MnCd2Zn (P4/mmm)

MnCd2Zn was modelled from MnAu2Zn (P4/mmm) by replacing Au by Cd.

Structure relaxed by PBEsol in the program VASP. Also run on that structure: the hybrid HSE06 (our DFT code).

Computing times, on virtual CPUs of a shared AMD EPYC server
Method | k-points | One run
PBEsol (VASP) | 13×13×6 | not given
TASK (VASP) | 13×13×6 | not given
r2SCAN (our DFT code) | 13×13×6 | 1.7 min on 1 CPU
HSE06 (our DFT code) | 11×11×5 | 40 s on 8 CPUs
HSEsol (our DFT code) | 11×11×5 | 39 s on 8 CPUs
PBEsol+DMFT (w2dynamics) | 18×18×8 | not given
One run is the wall time to compute the 4-atom cell from scratch, at fixed geometry with those k-points, plus any analysis of its bands, orbitals and charges, which differs between methods. DMFT's k-points and times are for primitive cells, which can have fewer atoms, and one run covers its bands and all the iterations of its loop.

PBEsol: This metal's shear constants change too much with the k-mesh or smearing to give. The formation energy's elemental references include antiferromagnetic fcc Mn. The anisotropy is the energy with the spins across an axis, as a mean over such directions, less that with them along it. Here that axis is the crystal's main axis of symmetry. It is the spin-orbit part alone, with no dipolar or shape energy, for a perfectly ordered crystal at 0 K, from the magnetic force theorem on a finer k-mesh than the one listed (in the first method, 22×22×8). In tests on 17 metals, PBEsol gave the measured sign for 16, but came within a factor of two for only 10. HSE06 tends to make a metal's bands too wide and its moments too large, so a GGA is often nearer to measurement. Bulk MnCd2Zn was computed with parallel spins. At its relaxed geometry under PBEsol, the lower of two antiparallel starts ends within 15 meV per magnetic atom, so the true order is left open.

The crystal is tetragonal (P4/mmm). Its primitive cell in JSON:
{"lattice_angstrom": [[2.9396, 0.0, 0.0], [0.0, 2.9396, 0.0], [0.0, 0.0, 7.8618]], "species": ["Mn", "Zn", "Cd", "Cd"], "fractional": [[0.0, 0.0, 0.0], [0.0, 0.0, 0.5], [0.5, 0.5, 0.246], [0.5, 0.5, 0.754]]}

Formation energy (eV/atom): PBEsol gives 0.207
Spin moment per atom (μB): PBEsol gives 0.86, HSE06 gives 1.01
Volume per atom (Å³): PBEsol gives 16.98
Magnetocrystalline anisotropy (positive for an easy axis), in meV/atom: PBEsol gives 0.065

It has no band gap in PBEsol, and the states at the Fermi level are mainly Mn d. It has none in HSE06 or HSEsol either. r2SCAN in our DFT code disagrees on the magnetocrystalline anisotropy (positive for an easy axis), giving −0.028 meV/atom. The machine-learned potential PET-OMat-S disagrees on the volume per atom, giving 18.22 Å³. Dynamical mean-field theory (PBEsol+DMFT in w2dynamics; U = 6 eV and J = 0.76 eV on Mn d) describes the paramagnet at 600 K. Such results depend on U and J. The paramagnet is a bad metal, in which d electrons of Mn scatter too strongly to form quasiparticles, so it has no mass enhancement. It has unscreened d moments of up to 3.4 μB.

At 0 K, PBEsol finds no imaginary vibration at the zone centre, though the machine-learned potential PET-OMat-S finds a vibration that is very soft or unstable. In PBEsol it is unstable against its elements.